Relaxed structures: Cd3Zn2S3Se2

Films of Cd3Zn2S3Se2 with (100) faces were cut to different thicknesses. Each has the bulk's composition, and bare surfaces. Indices refer to the conventional cell of the ordered crystal (Imm2). On the tetragonal axes of the simpler crystal in which S and Se aren't told apart, (100) is of the type {100}. The in-plane lattice was held at the bulk's, and all atoms relaxed.

The (100) surface of Cd3Zn2S3Se2 (Imm2), 4.0 Å film, relaxed in HSE06:
20
Lattice="4.0961 0 0 0 29.26 0 0 0 15.0133" pbc="T T F"
Se 0 13.362 5.946
Se 0 25.326 5.907
S 0 1.254 6.57
S 0 7.64 6.617
Zn 2.048 14.325 6.815
S 0 19.327 6.81
Cd 2.048 26.355 7.077
Cd 2.048 2.478 7.176
Zn 2.048 20.262 7.384
Cd 2.048 8.658 7.541
Cd 0 23.288 7.472
Zn 0 5.632 7.63
Cd 0 17.108 7.837
Cd 0 11.725 7.937
S 2.048 4.697 8.203
Zn 0 28.955 8.198
S 2.048 15.884 8.444
S 2.048 22.27 8.396
Se 2.048 10.696 9.107
Se 2.048 27.992 9.067

The (100) surface of Cd3Zn2S3Se2 (Imm2), 4.0 Å film, relaxed in PBEsol:
20
Lattice="4.0475 0 0 0 28.9877 0 0 0 15.0133" pbc="T T F"
Se 0 25.032 5.944
Se 0 13.298 6.004
S 0 1.326 6.525
S 0 7.479 6.589
S 0 19.151 6.637
Zn 2.024 14.235 6.913
Cd 2.024 26.08 7.114
Cd 2.024 2.512 7.235
Zn 2.024 20.056 7.276
Cd 2.024 8.523 7.506
Cd 0 23.017 7.508
Zn 0 5.562 7.737
Cd 0 17.006 7.778
Cd 0 11.586 7.899
Zn 0 28.729 8.1
S 2.024 4.658 8.376
S 2.024 21.973 8.424
S 2.024 15.82 8.488
Se 2.024 27.792 9.01
Se 2.024 10.539 9.07

The (100) surface of Cd3Zn2S3Se2 (Imm2), 4.0 Å film, relaxed in r2SCAN:
20
Lattice="4.0761 0 0 0 29.2582 0 0 0 15.0133" pbc="T T F"
Se 0 13.371 5.928
Se 0 25.337 5.901
S 0 1.226 6.571
S 0 7.64 6.611
Zn 2.038 14.31 6.819
S 0 19.335 6.837
Cd 2.038 26.362 7.097
Cd 2.038 2.465 7.195
Zn 2.038 20.264 7.407
Cd 0 23.296 7.459
Zn 0 5.635 7.606
Cd 2.038 8.666 7.554
Cd 0 17.094 7.818
Cd 0 11.733 7.917
S 2.038 4.706 8.177
Zn 0 28.939 8.194
S 2.038 15.855 8.443
S 2.038 22.269 8.403
Se 2.038 10.708 9.113
Se 2.038 28 9.085

The (100) surface of Cd3Zn2S3Se2 (Imm2), 6.0 Å film, relaxed in HSE06:
30
Lattice="4.0961 0 0 0 29.26 0 0 0 17.0266" pbc="T T F"
Se 0 24.727 6.193
Se 0 13.518 6.258
S 0 19.226 6.386
S 0 1.451 6.462
S 0 7.075 6.453
Cd 2.048 2.747 6.846
Cd 2.048 8.373 6.823
Cd 2.048 26.146 6.778
Zn 2.048 14.621 6.885
Zn 2.048 20.201 6.882
Zn 0 0.297 8.513
S 2.048 4.638 8.513
Zn 0 5.93 8.513
Se 2.048 10.383 8.513
Cd 0 12.091 8.513
S 2.048 16.263 8.513
Cd 0 17.817 8.513
S 2.048 21.847 8.513
Cd 0 23.417 8.513
Se 2.048 28.104 8.513
Zn 2.048 14.621 10.142
Zn 2.048 20.201 10.145
Cd 2.048 2.747 10.18
Cd 2.048 8.373 10.204
Cd 2.048 26.146 10.249
S 0 1.451 10.564
S 0 7.075 10.574
S 0 19.226 10.641
Se 0 13.518 10.768
Se 0 24.727 10.833

The (100) surface of Cd3Zn2S3Se2 (Imm2), 6.0 Å film, relaxed in PBEsol:
30
Lattice="4.0475 0 0 0 28.9877 0 0 0 17.0266" pbc="T T F"
Se 0 24.472 6.196
Se 0 13.403 6.257
S 0 19.04 6.383
S 0 1.417 6.468
S 0 6.997 6.461
Cd 2.024 25.878 6.838
Cd 2.024 2.71 6.903
Cd 2.024 8.294 6.882
Zn 2.024 14.483 6.93
Zn 2.024 19.993 6.927
Zn 0 0.31 8.513
S 2.024 4.62 8.513
Zn 0 5.896 8.513
Se 2.024 10.323 8.513
Cd 0 12.028 8.513
S 2.024 16.131 8.513
Cd 0 17.678 8.513
S 2.024 21.647 8.513
Cd 0 23.21 8.513
Se 2.024 27.858 8.513
Cd 2.024 2.71 10.123
Cd 2.024 8.294 10.144
Zn 2.024 14.483 10.096
Zn 2.024 19.993 10.099
Cd 2.024 25.878 10.189
S 0 1.417 10.559
S 0 6.997 10.566
S 0 19.04 10.644
Se 0 13.403 10.769
Se 0 24.472 10.831

The (100) surface of Cd3Zn2S3Se2 (Imm2), 6.0 Å film, relaxed in r2SCAN:
30
Lattice="4.0761 0 0 0 29.2582 0 0 0 17.0266" pbc="T T F"
Se 0 24.709 6.192
Se 0 13.543 6.256
S 0 19.229 6.379
S 0 1.434 6.468
S 0 7.061 6.46
Cd 2.038 26.131 6.807
Cd 2.038 2.741 6.873
Cd 2.038 8.371 6.855
Zn 2.038 14.624 6.908
Zn 2.038 20.184 6.903
Zn 0 0.301 8.513
S 2.038 4.654 8.513
Zn 0 5.935 8.513
Se 2.038 10.405 8.513
Cd 0 12.127 8.513
S 2.038 16.267 8.513
Cd 0 17.833 8.513
S 2.038 21.83 8.513
Cd 0 23.412 8.513
Se 2.038 28.112 8.513
Zn 2.038 14.624 10.118
Zn 2.038 20.184 10.124
Cd 2.038 2.741 10.154
Cd 2.038 8.371 10.171
Cd 2.038 26.131 10.219
S 0 1.434 10.559
S 0 7.061 10.567
S 0 19.229 10.647
Se 0 13.543 10.771
Se 0 24.709 10.835

The (100) surface of Cd3Zn2S3Se2 (Imm2), 8.1 Å film, relaxed in HSE06:
40
Lattice="4.0961 0 0 0 29.26 0 0 0 19.0399" pbc="T T F"
Se 0 24.719 6.144
Se 0 13.633 6.197
S 0 7.022 6.34
S 0 1.432 6.377
S 0 19.268 6.461
Cd 2.048 2.682 6.906
Cd 2.048 8.274 6.856
Cd 2.048 26.08 6.891
Zn 2.048 14.618 7.016
Zn 2.048 20.183 7.075
Cd 0 11.957 8.214
Zn 0 0.217 8.337
Zn 0 5.853 8.338
Cd 0 17.709 8.432
Cd 0 23.33 8.355
S 2.048 4.596 8.491
Se 2.048 10.305 8.466
Se 2.048 28.071 8.543
S 2.048 16.198 8.682
S 2.048 21.824 8.693
S 0 7.194 10.347
S 0 1.568 10.358
Se 0 13.441 10.496
S 0 19.226 10.549
Cd 2.048 3.079 10.608
Se 0 24.935 10.574
Cd 2.048 8.7 10.685
Zn 2.048 14.847 10.703
Zn 2.048 20.483 10.702
Cd 2.048 26.587 10.826
Zn 0 5.553 11.965
Zn 0 29.248 12.024
Cd 0 11.45 12.149
Cd 0 17.312 12.134
Cd 0 22.904 12.184
S 2.048 4.638 12.578
S 2.048 16.062 12.663
S 2.048 21.652 12.7
Se 2.048 28.263 12.843
Se 2.048 10.089 12.895

The (100) surface of Cd3Zn2S3Se2 (Imm2), 8.1 Å film, relaxed in PBEsol:
40
Lattice="4.0475 0 0 0 28.9877 0 0 0 19.0399" pbc="T T F"
Se 0 24.489 6.148
Se 0 13.502 6.204
S 0 1.414 6.401
S 0 6.939 6.377
S 0 19.082 6.46
Cd 2.024 8.181 6.949
Cd 2.024 2.648 6.994
Cd 2.024 25.823 6.963
Zn 2.024 14.46 7.062
Zn 2.024 19.972 7.117
Cd 0 11.868 8.228
Cd 0 23.12 8.347
Zn 0 0.233 8.354
Zn 0 5.809 8.37
Cd 0 17.55 8.427
S 2.024 4.572 8.529
Se 2.024 10.222 8.507
Se 2.024 27.83 8.562
S 2.024 16.045 8.69
S 2.024 21.623 8.693
S 0 1.551 10.35
S 0 7.129 10.347
Se 0 13.336 10.478
S 0 19.066 10.511
Se 0 24.716 10.533
Cd 2.024 3.056 10.613
Cd 2.024 8.627 10.693
Zn 2.024 14.727 10.686
Zn 2.024 20.303 10.67
Cd 2.024 26.362 10.812
Zn 0 5.479 11.923
Cd 0 17.142 12.046
Zn 0 28.954 11.978
Cd 0 11.329 12.077
Cd 0 22.674 12.091
S 2.024 4.589 12.58
S 2.024 15.908 12.639
S 2.024 21.433 12.663
Se 2.024 27.996 12.836
Se 2.024 9.995 12.892

The (100) surface of Cd3Zn2S3Se2 (Imm2), 8.1 Å film, relaxed in r2SCAN:
40
Lattice="4.0761 0 0 0 29.2582 0 0 0 19.0399" pbc="T T F"
Se 0 24.714 6.136
Se 0 13.652 6.203
S 0 1.42 6.386
S 0 7 6.361
S 0 19.282 6.456
Cd 2.038 8.255 6.917
Cd 2.038 26.069 6.926
Cd 2.038 2.673 6.951
Zn 2.038 14.612 7.043
Zn 2.038 20.175 7.097
Cd 0 11.976 8.219
Zn 0 0.225 8.341
Cd 0 23.329 8.343
Zn 0 5.849 8.352
Cd 0 17.713 8.419
S 2.038 4.605 8.511
Se 2.038 10.313 8.487
Se 2.038 28.086 8.545
S 2.038 16.192 8.689
S 2.038 21.814 8.697
S 0 7.185 10.342
S 0 1.562 10.351
Se 0 13.457 10.495
S 0 19.234 10.529
Cd 2.038 3.084 10.621
Se 0 24.942 10.553
Cd 2.038 8.7 10.697
Zn 2.038 14.854 10.699
Zn 2.038 20.478 10.688
Cd 2.038 26.605 10.821
Zn 0 5.546 11.943
Zn 0 29.241 11.997
Cd 0 11.44 12.114
Cd 0 17.303 12.088
Cd 0 22.884 12.123
S 2.038 4.653 12.584
S 2.038 16.049 12.653
S 2.038 21.629 12.679
Se 2.038 28.281 12.837
Se 2.038 10.085 12.904
